Relaxed structures: LiAlS2

In LiAlS2, a fraction x of the Al atoms was replaced by Ga. Every composition used one cell of 12 atoms with 3 of these sites, and the atoms and the lattice relaxed.

LiAlS2 (R3m), relaxed in PBEsol (GPAW):
{"group": "R3m", "cell": {"a": 3.503, "c": 19.398}, "sites": [["Al", "3a", 0, 0, 0.1552], ["Li", "3a", 0, 0, 0.0079], ["S", "3a", 0, 0, 0.414], ["S", "3a", 0, 0, 0.8853]]}

LiAlS2 (R3m), relaxed in vdW-DF3-opt1 (Quantum ESPRESSO):
{"group": "R3m", "cell": {"a": 3.508, "c": 19.277}, "sites": [["Al", "3a", 0, 0, 0.1554], ["Li", "3a", 0, 0, 0.0081], ["S", "3a", 0, 0, 0.4131], ["S", "3a", 0, 0, 0.8857]]}

LiAlS2 (R3m), relaxed in r2SCAN (GPAW):
{"group": "R3m", "cell": {"a": 3.522, "c": 19.387}, "sites": [["Al", "3a", 0, 0, 0.8445], ["Li", "3a", 0, 0, 0.9921], ["S", "3a", 0, 0, 0.1149], ["S", "3a", 0, 0, 0.5862]]}

LiAlS2 (started in R3m), relaxed in r2SCAN0 (VASP):
{"group": "Cm", "cell": {"a": 6.063, "b": 3.497, "c": 6.735, "beta": 107.54}, "sites": [["Al", "2a", 0.155, 0, 0.4663], ["Li", "2a", 0.0085, 0, 0.0239], ["S", "2a", 0.385, 0.5, 0.6552], ["S", "2a", 0.4137, 0, 0.2415]]}

Li3Al2GaS6 (Cm), relaxed in vdW-DF3-opt1 (Quantum ESPRESSO):
{"group": "Cm", "cell": {"a": 6.115, "b": 10.572, "c": 6.757, "beta": 107.86}, "sites": [["Al", "4b", 0.3206, 0.1662, 0.4601], ["Ga", "2a", 0.3248, 0.5, 0.4797], ["Li", "2a", 0.177, 0.5, 0.0337], ["Li", "4b", 0.1734, 0.1666, 0.0221], ["S", "2a", 0.0473, 0.5, 0.6603], ["S", "2a", 0.084, 0, 0.236], ["S", "4b", 0.0567, 0.17, 0.6563], ["S", "4b", 0.0762, 0.331, 0.237]]}

Li3Al2GaS6 (Cm), relaxed in LDA (VASP):
{"group": "Cm", "cell": {"a": 6.052, "b": 10.467, "c": 6.694, "beta": 107.76}, "sites": [["Al", "4b", 0.3206, 0.1662, 0.4606], ["Ga", "2a", 0.3244, 0.5, 0.4775], ["Li", "2a", 0.177, 0.5, 0.0329], ["Li", "4b", 0.1738, 0.1666, 0.0228], ["S", "2a", 0.0482, 0.5, 0.6599], ["S", "2a", 0.0832, 0, 0.2363], ["S", "4b", 0.0559, 0.1694, 0.6565], ["S", "4b", 0.0768, 0.3314, 0.2372]]}

Li3Al2GaS6 (Cm), relaxed in r2SCAN (GPAW):
{"group": "Cm", "cell": {"a": 6.135, "b": 10.614, "c": 6.794, "beta": 107.7}, "sites": [["Al", "4b", 0.0123, 0.1663, 0.5381], ["Ga", "2a", 0.0093, 0.5, 0.5241], ["Li", "2a", 0.1568, 0.5, 0.9689], ["Li", "4b", 0.1597, 0.1666, 0.9779], ["S", "2a", 0.2489, 0, 0.761], ["S", "2a", 0.286, 0.5, 0.3423], ["S", "4b", 0.2559, 0.3313, 0.7603], ["S", "4b", 0.2782, 0.1695, 0.3452]]}

Li3Al2GaS6 (Cm), relaxed in HSE06 (VASP):
{"group": "Cm", "cell": {"a": 6.111, "b": 10.565, "c": 6.754, "beta": 107.79}, "sites": [["Al", "4b", 0.013, 0.1662, 0.5398], ["Ga", "2a", 0.0085, 0.5, 0.5204], ["Li", "2a", 0.1564, 0.5, 0.9668], ["Li", "4b", 0.1592, 0.1667, 0.9773], ["S", "2a", 0.2488, 0, 0.7624], ["S", "2a", 0.2868, 0.5, 0.3421], ["S", "4b", 0.2563, 0.3312, 0.7612], ["S", "4b", 0.2778, 0.1698, 0.3455]]}

Li3Al2GaS6 (Cm), relaxed in r2SCAN0 (VASP):
{"group": "Cm", "cell": {"a": 6.099, "b": 10.535, "c": 6.759, "beta": 107.92}, "sites": [["Al", "4b", 0.3208, 0.1661, 0.4608], ["Ga", "2a", 0.3243, 0.5, 0.4791], ["Li", "2a", 0.1758, 0.5, 0.0329], ["Li", "4b", 0.1731, 0.1666, 0.0212], ["S", "2a", 0.048, 0.5, 0.6582], ["S", "2a", 0.0846, 0, 0.2385], ["S", "4b", 0.0559, 0.1695, 0.6542], ["S", "4b", 0.0774, 0.3313, 0.2399]]}

Li3AlGa2S6 (Cm), relaxed in LDA (VASP):
{"group": "Cm", "cell": {"a": 6.079, "b": 10.512, "c": 6.699, "beta": 107.8}, "sites": [["Al", "2a", 0.1532, 0, 0.4571], ["Ga", "4b", 0.1561, 0.3329, 0.4711], ["Li", "2a", 0.0068, 0, 0.021], ["Li", "4b", 0.01, 0.3333, 0.0305], ["S", "2a", 0.3912, 0.5, 0.6557], ["S", "2a", 0.4075, 0, 0.2354], ["S", "4b", 0.3841, 0.164, 0.6592], ["S", "4b", 0.414, 0.3352, 0.235]]}

Li3AlGa2S6 (Cm), relaxed in HSE06 (VASP):
{"group": "Cm", "cell": {"a": 6.157, "b": 10.626, "c": 6.777, "beta": 107.95}, "sites": [["Al", "2a", 0.3476, 0.5, 0.5437], ["Ga", "4b", 0.3445, 0.1672, 0.5277], ["Li", "2a", 0.4924, 0.5, 0.9792], ["Li", "4b", 0.4896, 0.1666, 0.9693], ["S", "2a", 0.0922, 0.5, 0.7626], ["S", "2a", 0.1088, 0, 0.3466], ["S", "4b", 0.0848, 0.1646, 0.7637], ["S", "4b", 0.1171, 0.3363, 0.3429]]}

LiGaS2 (Cm), relaxed in PBEsol (GPAW) (doubtful):
{"group": "Cm", "cell": {"a": 6.163, "b": 3.565, "c": 6.808, "beta": 107.43}, "sites": [["Ga", "2a", 0.3441, 0.5, 0.5341], ["Li", "2a", 0.4912, 0.5, 0.9729], ["S", "2a", 0.0883, 0.5, 0.7638], ["S", "2a", 0.1141, 0, 0.3423]]}

LiGaS2 (Cm), relaxed in vdW-DF3-opt1 (Quantum ESPRESSO):
{"group": "Cm", "cell": {"a": 6.171, "b": 3.564, "c": 6.763, "beta": 107.66}, "sites": [["Ga", "2a", 0.3443, 0.5, 0.5331], ["Li", "2a", 0.4905, 0.5, 0.9717], ["S", "2a", 0.0891, 0.5, 0.7673], ["S", "2a", 0.1138, 0, 0.341]]}

LiGaS2 (Cm), relaxed in LDA (VASP):
{"group": "Cm", "cell": {"a": 6.101, "b": 3.52, "c": 6.696, "beta": 107.63}, "sites": [["Ga", "2a", 0.155, 0, 0.4665], ["Li", "2a", 0.0102, 0, 0.0283], ["S", "2a", 0.3855, 0.5, 0.6584], ["S", "2a", 0.4116, 0, 0.2337]]}

LiGaS2 (Cm), relaxed in HSE06 (VASP):
{"group": "Cm", "cell": {"a": 6.186, "b": 3.567, "c": 6.782, "beta": 107.84}, "sites": [["Ga", "2a", 0.1555, 0, 0.4671], ["Li", "2a", 0.0093, 0, 0.0284], ["S", "2a", 0.3858, 0.5, 0.6564], ["S", "2a", 0.4117, 0, 0.2351]]}
